Relaxed structures: In4P3As

In In4P3As, every In atom was replaced by Al or Ga. Each began in the structure of In4P3As, and the atoms and the lattice relaxed within its symmetry.

In4P3As (P3m1), relaxed in PBEsol+D3(BJ) (our DFT code):
{"group": "P3m1", "cell": {"a": 4.143, "c": 13.615}, "sites": [["As", "1b", "1/3", "2/3", 0.6861], ["In", "1b", "1/3", "2/3", 0.0018], ["In", "1b", "1/3", "2/3", 0.4948], ["In", "1c", "2/3", "1/3", 0.2484], ["In", "1c", "2/3", "1/3", 0.7557], ["P", "1b", "1/3", "2/3", 0.1877], ["P", "1c", "2/3", "1/3", 0.4343], ["P", "1c", "2/3", "1/3", 0.9411]]}

In4P3As (P3m1), relaxed in rSCAN (GPAW):
{"group": "P3m1", "cell": {"a": 4.194, "c": 13.783}, "sites": [["As", "1b", "1/3", "2/3", 0.6865], ["In", "1b", "1/3", "2/3", 0.0018], ["In", "1b", "1/3", "2/3", 0.4951], ["In", "1c", "2/3", "1/3", 0.2485], ["In", "1c", "2/3", "1/3", 0.7554], ["P", "1b", "1/3", "2/3", 0.1876], ["P", "1c", "2/3", "1/3", 0.4344], ["P", "1c", "2/3", "1/3", 0.9409]]}

In4P3As (P3m1), relaxed in rev-vdW-DF2 (CP2K):
{"group": "P3m1", "cell": {"a": 4.242, "c": 13.969}, "sites": [["As", "1b", "1/3", "2/3", 0.6862], ["In", "1b", "1/3", "2/3", 0.0021], ["In", "1b", "1/3", "2/3", 0.4945], ["In", "1c", "2/3", "1/3", 0.2484], ["In", "1c", "2/3", "1/3", 0.7562], ["P", "1b", "1/3", "2/3", 0.1875], ["P", "1c", "2/3", "1/3", 0.4339], ["P", "1c", "2/3", "1/3", 0.9412]]}

Al4P3As (P3m1), relaxed in PBEsol+D3(BJ) (our DFT code):
{"group": "P3m1", "cell": {"a": 3.864, "c": 12.691}, "sites": [["Al", "1b", "1/3", "2/3", 0.0018], ["Al", "1b", "1/3", "2/3", 0.4944], ["Al", "1c", "2/3", "1/3", 0.2484], ["Al", "1c", "2/3", "1/3", 0.7557], ["As", "1b", "1/3", "2/3", 0.6864], ["P", "1b", "1/3", "2/3", 0.1877], ["P", "1c", "2/3", "1/3", 0.4343], ["P", "1c", "2/3", "1/3", 0.9413]]}

Al4P3As (P3m1), relaxed in rSCAN (GPAW):
{"group": "P3m1", "cell": {"a": 3.898, "c": 12.813}, "sites": [["Al", "1b", "1/3", "2/3", 0.0018], ["Al", "1b", "1/3", "2/3", 0.4947], ["Al", "1c", "2/3", "1/3", 0.2485], ["Al", "1c", "2/3", "1/3", 0.7555], ["As", "1b", "1/3", "2/3", 0.6866], ["P", "1b", "1/3", "2/3", 0.1876], ["P", "1c", "2/3", "1/3", 0.4342], ["P", "1c", "2/3", "1/3", 0.941]]}

Al4P3As (P3m1), relaxed in rev-vdW-DF2 (CP2K):
{"group": "P3m1", "cell": {"a": 3.919, "c": 12.896}, "sites": [["Al", "1b", "1/3", "2/3", 0.002], ["Al", "1b", "1/3", "2/3", 0.4943], ["Al", "1c", "2/3", "1/3", 0.2484], ["Al", "1c", "2/3", "1/3", 0.756], ["As", "1b", "1/3", "2/3", 0.6866], ["P", "1b", "1/3", "2/3", 0.1875], ["P", "1c", "2/3", "1/3", 0.4339], ["P", "1c", "2/3", "1/3", 0.9413]]}

Ga4P3As (P3m1), relaxed in HSE06 (our DFT code):
{"group": "P3m1", "cell": {"a": 3.891, "c": 12.82}, "sites": [["As", "1b", "1/3", "2/3", 0.6868], ["Ga", "1b", "1/3", "2/3", 0.0019], ["Ga", "1b", "1/3", "2/3", 0.4949], ["Ga", "1c", "2/3", "1/3", 0.2486], ["Ga", "1c", "2/3", "1/3", 0.7557], ["P", "1b", "1/3", "2/3", 0.1873], ["P", "1c", "2/3", "1/3", 0.4341], ["P", "1c", "2/3", "1/3", 0.9407]]}

Ga4P3As (P3m1), relaxed in PBEsol+D3(BJ) (our DFT code):
{"group": "P3m1", "cell": {"a": 3.835, "c": 12.65}, "sites": [["As", "1b", "1/3", "2/3", 0.6864], ["Ga", "1b", "1/3", "2/3", 0.002], ["Ga", "1b", "1/3", "2/3", 0.4947], ["Ga", "1c", "2/3", "1/3", 0.2486], ["Ga", "1c", "2/3", "1/3", 0.7561], ["P", "1b", "1/3", "2/3", 0.1874], ["P", "1c", "2/3", "1/3", 0.434], ["P", "1c", "2/3", "1/3", 0.9408]]}
